Relaxed structures: TiAg

In TiAg, one Ag atom in 16 was replaced by Cu, Cd or In. All runs used one cell of 32 atoms, in which the atoms and the lattice relaxed.

TiAg (P4/nmm), relaxed in vdW-DF2 (VASP):
{"group": "P4/nmm", "origin": 2, "cell": {"a": 2.985, "c": 8.458}, "sites": [["Ag", "2c", 0.25, 0.25, 0.3656], ["Ti", "2c", 0.25, 0.25, 0.8889]]}

TiAg (P4/nmm), relaxed in r2SCAN+rVV10 (our DFT code):
{"group": "P4/nmm", "origin": 2, "cell": {"a": 2.889, "c": 8.098}, "sites": [["Ag", "2c", 0.25, 0.25, 0.3732], ["Ti", "2c", 0.25, 0.25, 0.8836]]}

Cu substituting for Ag in TiAg (P4/nmm), 1 in 16, relaxed in r2SCAN (our DFT code):
{"group": "I4mm", "cell": {"a": 8.179, "c": 16.233}, "sites": [["Ag", "2a", 0, 0, 0.6882], ["Ag", "4b", 0, 0.5, 0.1884], ["Ag", "8c", 0.2458, 0.2458, 0.1885], ["Ag", "8d", 0, 0.2461, 0.063], ["Ag", "8d", 0, 0.251, 0.5616], ["Cu", "2a", 0, 0, 0.1939], ["Ti", "2a", 0, 0, 0.4333], ["Ti", "2a", 0, 0, 0.9322], ["Ti", "4b", 0, 0.5, 0.4325], ["Ti", "8c", 0.2496, 0.2496, 0.9326], ["Ti", "8d", 0, 0.2475, 0.3158], ["Ti", "8d", 0, 0.2505, 0.8162]]}

Cu substituting for Ag in TiAg (P4/nmm), 1 in 16, relaxed in PBEsol (our DFT code):
{"group": "I4mm", "cell": {"a": 8.12, "c": 15.982}, "sites": [["Ag", "2a", 0, 0, 0.6881], ["Ag", "4b", 0, 0.5, 0.1884], ["Ag", "8c", 0.2464, 0.2464, 0.1885], ["Ag", "8d", 0, 0.2463, 0.0631], ["Ag", "8d", 0, 0.2509, 0.5617], ["Cu", "2a", 0, 0, 0.1922], ["Ti", "2a", 0, 0, 0.4339], ["Ti", "2a", 0, 0, 0.9327], ["Ti", "4b", 0, 0.5, 0.4331], ["Ti", "8c", 0.2496, 0.2496, 0.9332], ["Ti", "8d", 0, 0.2475, 0.3153], ["Ti", "8d", 0, 0.2505, 0.8157]]}

Cu substituting for Ag in TiAg (P4/nmm), 1 in 16, relaxed in vdW-DF2 (VASP):
{"group": "I4mm", "cell": {"a": 8.42, "c": 16.871}, "sites": [["Ag", "2a", 0, 0, 0.6915], ["Ag", "4b", 0, 0.5, 0.1916], ["Ag", "8c", 0.2446, 0.2446, 0.1914], ["Ag", "8d", 0, 0.2473, 0.0589], ["Ag", "8d", 0, 0.2506, 0.5579], ["Cu", "2a", 0, 0, 0.2049], ["Ti", "2a", 0, 0, 0.4309], ["Ti", "2a", 0, 0, 0.9296], ["Ti", "4b", 0, 0.5, 0.4301], ["Ti", "8c", 0.2494, 0.2494, 0.9301], ["Ti", "8d", 0, 0.2483, 0.3184], ["Ti", "8d", 0, 0.2504, 0.8182]]}

Cu substituting for Ag in TiAg (P4/nmm), 1 in 16, relaxed in r2SCAN+rVV10 (our DFT code):
{"group": "I4mm", "cell": {"a": 8.153, "c": 16.115}, "sites": [["Ag", "2a", 0, 0, 0.688], ["Ag", "4b", 0, 0.5, 0.1882], ["Ag", "8c", 0.2461, 0.2461, 0.1883], ["Ag", "8d", 0, 0.2461, 0.0633], ["Ag", "8d", 0, 0.251, 0.5619], ["Cu", "2a", 0, 0, 0.1928], ["Ti", "2a", 0, 0, 0.4336], ["Ti", "2a", 0, 0, 0.9325], ["Ti", "4b", 0, 0.5, 0.4329], ["Ti", "8c", 0.2496, 0.2496, 0.9329], ["Ti", "8d", 0, 0.2475, 0.3154], ["Ti", "8d", 0, 0.2505, 0.8158]]}

Cu substituting for Ag in TiAg (P4/nmm), 1 in 16, relaxed in HSE06 (our DFT code):
{"group": "I4mm", "cell": {"a": 8.185, "c": 16.36}, "sites": [["Ag", "2a", 0, 0, 0.6888], ["Ag", "4b", 0, 0.5, 0.189], ["Ag", "8c", 0.2457, 0.2457, 0.1891], ["Ag", "8d", 0, 0.2467, 0.0622], ["Ag", "8d", 0, 0.2509, 0.561], ["Cu", "2a", 0, 0, 0.1936], ["Ti", "2a", 0, 0, 0.4317], ["Ti", "2a", 0, 0, 0.9305], ["Ti", "4b", 0, 0.5, 0.431], ["Ti", "8c", 0.2496, 0.2496, 0.9311], ["Ti", "8d", 0, 0.2481, 0.3177], ["Ti", "8d", 0, 0.2505, 0.8177]]}

Cd substituting for Ag in TiAg (P4/nmm), 1 in 16, relaxed in r2SCAN (our DFT code):
{"group": "I4mm", "cell": {"a": 8.22, "c": 16.308}, "sites": [["Ag", "2a", 0, 0, 0.6891], ["Ag", "4b", 0, 0.5, 0.1892], ["Ag", "8c", 0.2487, 0.2487, 0.689], ["Ag", "8d", 0, 0.2494, 0.5613], ["Ag", "8d", 0, 0.2526, 0.0602], ["Cd", "2a", 0, 0, 0.1833], ["Ti", "2a", 0, 0, 0.433], ["Ti", "2a", 0, 0, 0.9339], ["Ti", "4b", 0, 0.5, 0.4331], ["Ti", "8c", 0.2494, 0.2494, 0.4332], ["Ti", "8d", 0, 0.2494, 0.8178], ["Ti", "8d", 0, 0.251, 0.3176]]}

Cd substituting for Ag in TiAg (P4/nmm), 1 in 16, relaxed in PBEsol (our DFT code):
{"group": "I4mm", "cell": {"a": 8.158, "c": 16.059}, "sites": [["Ag", "2a", 0, 0, 0.689], ["Ag", "4b", 0, 0.5, 0.1891], ["Ag", "8c", 0.2487, 0.2487, 0.6888], ["Ag", "8d", 0, 0.2495, 0.5614], ["Ag", "8d", 0, 0.2527, 0.0604], ["Cd", "2a", 0, 0, 0.1833], ["Ti", "2a", 0, 0, 0.4336], ["Ti", "2a", 0, 0, 0.9343], ["Ti", "4b", 0, 0.5, 0.4335], ["Ti", "8c", 0.2495, 0.2495, 0.4337], ["Ti", "8d", 0, 0.2496, 0.8172], ["Ti", "8d", 0, 0.2509, 0.3172]]}

Cd substituting for Ag in TiAg (P4/nmm), 1 in 16, relaxed in vdW-DF2 (VASP):
{"group": "I4mm", "cell": {"a": 8.45, "c": 16.98}, "sites": [["Ag", "2a", 0, 0, 0.6925], ["Ag", "4b", 0, 0.5, 0.1927], ["Ag", "8c", 0.2485, 0.2485, 0.6927], ["Ag", "8d", 0, 0.2495, 0.5581], ["Ag", "8d", 0, 0.2523, 0.0565], ["Cd", "2a", 0, 0, 0.1856], ["Ti", "2a", 0, 0, 0.4308], ["Ti", "2a", 0, 0, 0.9314], ["Ti", "4b", 0, 0.5, 0.4306], ["Ti", "8c", 0.2493, 0.2493, 0.4308], ["Ti", "8d", 0, 0.2492, 0.8202], ["Ti", "8d", 0, 0.2506, 0.32]]}

Cd substituting for Ag in TiAg (P4/nmm), 1 in 16, relaxed in r2SCAN+rVV10 (our DFT code):
{"group": "I4mm", "cell": {"a": 8.194, "c": 16.185}, "sites": [["Ag", "2a", 0, 0, 0.6888], ["Ag", "4b", 0, 0.5, 0.1888], ["Ag", "8c", 0.2487, 0.2487, 0.6887], ["Ag", "8d", 0, 0.2495, 0.5616], ["Ag", "8d", 0, 0.2527, 0.0606], ["Cd", "2a", 0, 0, 0.1831], ["Ti", "2a", 0, 0, 0.4333], ["Ti", "2a", 0, 0, 0.9342], ["Ti", "4b", 0, 0.5, 0.4334], ["Ti", "8c", 0.2495, 0.2495, 0.4336], ["Ti", "8d", 0, 0.2495, 0.8174], ["Ti", "8d", 0, 0.251, 0.3173]]}

Cd substituting for Ag in TiAg (P4/nmm), 1 in 16, relaxed in HSE06 (our DFT code):
{"group": "I4mm", "cell": {"a": 8.23, "c": 16.408}, "sites": [["Ag", "2a", 0, 0, 0.6898], ["Ag", "4b", 0, 0.5, 0.1897], ["Ag", "8c", 0.2488, 0.2488, 0.6896], ["Ag", "8d", 0, 0.2494, 0.5607], ["Ag", "8d", 0, 0.2527, 0.0596], ["Cd", "2a", 0, 0, 0.1833], ["Ti", "2a", 0, 0, 0.4314], ["Ti", "2a", 0, 0, 0.9326], ["Ti", "4b", 0, 0.5, 0.4316], ["Ti", "8c", 0.2493, 0.2493, 0.4317], ["Ti", "8d", 0, 0.2493, 0.8194], ["Ti", "8d", 0, 0.251, 0.319]]}

In substituting for Ag in TiAg (P4/nmm), 1 in 16, relaxed in r2SCAN (our DFT code):
{"group": "I4mm", "cell": {"a": 8.226, "c": 16.329}, "sites": [["Ag", "2a", 0, 0, 0.6889], ["Ag", "4b", 0, 0.5, 0.1893], ["Ag", "8c", 0.2481, 0.2481, 0.6894], ["Ag", "8d", 0, 0.2495, 0.5614], ["Ag", "8d", 0, 0.2534, 0.0596], ["In", "2a", 0, 0, 0.1819], ["Ti", "2a", 0, 0, 0.4332], ["Ti", "2a", 0, 0, 0.9344], ["Ti", "4b", 0, 0.5, 0.4332], ["Ti", "8c", 0.2487, 0.2487, 0.4332], ["Ti", "8d", 0, 0.2487, 0.818], ["Ti", "8d", 0, 0.2515, 0.3176]]}

In substituting for Ag in TiAg (P4/nmm), 1 in 16, relaxed in PBEsol (our DFT code):
{"group": "I4mm", "cell": {"a": 8.156, "c": 16.112}, "sites": [["Ag", "2a", 0, 0, 0.689], ["Ag", "4b", 0, 0.5, 0.1892], ["Ag", "8c", 0.2481, 0.2481, 0.6891], ["Ag", "8d", 0, 0.2495, 0.5615], ["Ag", "8d", 0, 0.2535, 0.0597], ["In", "2a", 0, 0, 0.182], ["Ti", "2a", 0, 0, 0.434], ["Ti", "2a", 0, 0, 0.9345], ["Ti", "4b", 0, 0.5, 0.4335], ["Ti", "8c", 0.2489, 0.2489, 0.4337], ["Ti", "8d", 0, 0.249, 0.8174], ["Ti", "8d", 0, 0.2512, 0.3173]]}

In substituting for Ag in TiAg (P4/nmm), 1 in 16, relaxed in vdW-DF2 (VASP):
{"group": "I4mm", "cell": {"a": 8.445, "c": 17.06}, "sites": [["Ag", "2a", 0, 0, 0.6924], ["Ag", "4b", 0, 0.5, 0.1931], ["Ag", "8c", 0.2479, 0.2479, 0.6935], ["Ag", "8d", 0, 0.2495, 0.5582], ["Ag", "8d", 0, 0.2527, 0.0554], ["In", "2a", 0, 0, 0.184], ["Ti", "2a", 0, 0, 0.4312], ["Ti", "2a", 0, 0, 0.9309], ["Ti", "4b", 0, 0.5, 0.4306], ["Ti", "8c", 0.2488, 0.2488, 0.4308], ["Ti", "8d", 0, 0.2486, 0.8203], ["Ti", "8d", 0, 0.2507, 0.3203]]}

In substituting for Ag in TiAg (P4/nmm), 1 in 16, relaxed in r2SCAN+rVV10 (our DFT code):
{"group": "I4mm", "cell": {"a": 8.201, "c": 16.207}, "sites": [["Ag", "2a", 0, 0, 0.6887], ["Ag", "4b", 0, 0.5, 0.1889], ["Ag", "8c", 0.2482, 0.2482, 0.689], ["Ag", "8d", 0, 0.2496, 0.5617], ["Ag", "8d", 0, 0.2535, 0.0599], ["In", "2a", 0, 0, 0.1816], ["Ti", "2a", 0, 0, 0.4335], ["Ti", "2a", 0, 0, 0.9348], ["Ti", "4b", 0, 0.5, 0.4336], ["Ti", "8c", 0.2487, 0.2487, 0.4336], ["Ti", "8d", 0, 0.2487, 0.8177], ["Ti", "8d", 0, 0.2516, 0.3172]]}

In substituting for Ag in TiAg (P4/nmm), 1 in 16, relaxed in HSE06 (our DFT code):
{"group": "I4mm", "cell": {"a": 8.24, "c": 16.394}, "sites": [["Ag", "2a", 0, 0, 0.6897], ["Ag", "4b", 0, 0.5, 0.1897], ["Ag", "8c", 0.2485, 0.2485, 0.69], ["Ag", "8d", 0, 0.2495, 0.5608], ["Ag", "8d", 0, 0.2533, 0.0591], ["In", "2a", 0, 0, 0.1817], ["Ti", "2a", 0, 0, 0.4315], ["Ti", "2a", 0, 0, 0.9333], ["Ti", "4b", 0, 0.5, 0.4318], ["Ti", "8c", 0.2486, 0.2486, 0.4318], ["Ti", "8d", 0, 0.2485, 0.8197], ["Ti", "8d", 0, 0.2514, 0.3188]]}
